Relaxed structures: Sr2TiTaO6

In Sr2TiTaO6, one Sr atom in 8 was replaced by Na or Ba. All runs used one cell of 40 atoms, in which the atoms and the lattice relaxed.

Na substituting for Sr in Sr2TiTaO6 (P4/mmm), 1 in 8, relaxed in PBEsol (VASP):
{"group": "I4mm", "cell": {"a": 7.917, "c": 15.839}, "sites": [["Na", "2a", 0, 0, 0.6083], ["O", "8c", 0.2455, 0.2455, 0.1252], ["O", "8c", 0.25, 0.25, 0.3752], ["O", "8d", 0, 0.2496, 0.9995], ["O", "8d", 0, 0.2498, 0.2511], ["O", "8d", 0, 0.2529, 0.4991], ["O", "8d", 0, 0.253, 0.7513], ["Sr", "2a", 0, 0, 0.1149], ["Sr", "2a", 0, 0, 0.387], ["Sr", "2a", 0, 0, 0.885], ["Sr", "4b", 0, 0.5, 0.1149], ["Sr", "4b", 0, 0.5, 0.3844], ["Ta", "8c", 0.2493, 0.2493, 0.7496], ["Ti", "8c", 0.2488, 0.2488, 0.5006]]}

Ba substituting for Sr in Sr2TiTaO6 (P4/mmm), 1 in 8, relaxed in PBEsol (VASP):
{"group": "I4mm", "cell": {"a": 7.954, "c": 15.906}, "sites": [["Ba", "2a", 0, 0, 0.6189], ["O", "8c", 0.2459, 0.2459, 0.1251], ["O", "8c", 0.2487, 0.2487, 0.875], ["O", "8d", 0, 0.2487, 0.9994], ["O", "8d", 0, 0.2491, 0.2517], ["O", "8d", 0, 0.2525, 0.7502], ["O", "8d", 0, 0.2538, 0.4984], ["Sr", "2a", 0, 0, 0.1149], ["Sr", "2a", 0, 0, 0.3852], ["Sr", "2a", 0, 0, 0.8851], ["Sr", "4b", 0, 0.5, 0.1141], ["Sr", "4b", 0, 0.5, 0.3845], ["Ta", "8c", 0.2491, 0.2491, 0.2505], ["Ti", "8c", 0.2487, 0.2487, 0.9994]]}
